Relaxed structures: CsZnBr3

Films of CsZnBr3 were cut with (001) or (110) faces. Each has the bulk's composition, and bare surfaces. Indices refer to the conventional cell of the ordered crystal (C2/m). The in-plane lattice was held at the bulk's, and all atoms relaxed.

The (110) surface of CsZnBr3 (C2/m), 7.7 Å film, relaxed in HSE06 (VASP):
10
Lattice="5.8938 -0.0261 0 -0.1513 8.1829 0 0 0 19.3384" pbc="T T F"
Br 4.409 5.181 6.347
Cs 4.169 1.74 7.524
Br 1.052 7.818 8.144
Zn 5.738 5.722 8.193
Br 1.185 3.784 8.954
Br 4.436 5.803 10.384
Zn 5.777 3.838 11.145
Br 4.569 1.769 11.195
Cs 1.452 7.847 11.814
Br 1.212 4.406 12.991

The (110) surface of CsZnBr3 (C2/m), 7.7 Å film, relaxed in PBEsol (GPAW):
10
Lattice="5.7968 0 0 -0.1132 7.8316 0 0 0 19.3384" pbc="T T F"
Br 4.321 5.136 6.423
Cs 4.159 1.689 7.497
Zn 5.679 5.559 8.262
Br 1.151 7.566 8.257
Br 1.21 3.596 8.934
Br 4.36 5.603 10.404
Br 4.42 1.633 11.081
Zn 5.688 3.641 11.076
Cs 1.411 7.511 11.841
Br 1.25 4.064 12.916

The (110) surface of CsZnBr3 (C2/m), 7.7 Å film, relaxed in r2SCAN (VASP):
10
Lattice="5.857 0.0229 0 -0.0834 7.9338 0 0 0 19.3384" pbc="T T F"
Br 4.389 5.264 6.416
Cs 4.195 1.696 7.427
Zn 5.769 5.65 8.256
Br 1.203 7.627 8.26
Br 1.224 3.639 8.917
Br 4.44 5.704 10.421
Br 4.461 1.715 11.078
Zn 5.752 3.715 11.082
Cs 1.47 7.646 11.911
Br 1.275 4.078 12.923
